Relaxed structures: Co3CuNi4

In Co3CuNi4, every Cu atom was replaced by Al, Pd or Pt. Each began in the structure of Co3CuNi4, and the atoms and the lattice relaxed within its symmetry.

Co3AlNi4 (P2/m), held on the lattice of Co3CuNi4, spin-polarized, relaxed in PBEsol:
{"group": "P2/m", "cell": {"a": 4.913, "b": 3.483, "c": 5.457, "beta": 115.82}, "sites": [["Al", "1d", 0.5, 0, 0], ["Co", "1a", 0, 0, 0], ["Co", "2n", 0.1068, 0.5, 0.7417], ["Ni", "2m", 0.2459, 0, 0.4959], ["Ni", "2n", 0.3784, 0.5, 0.2498]]}
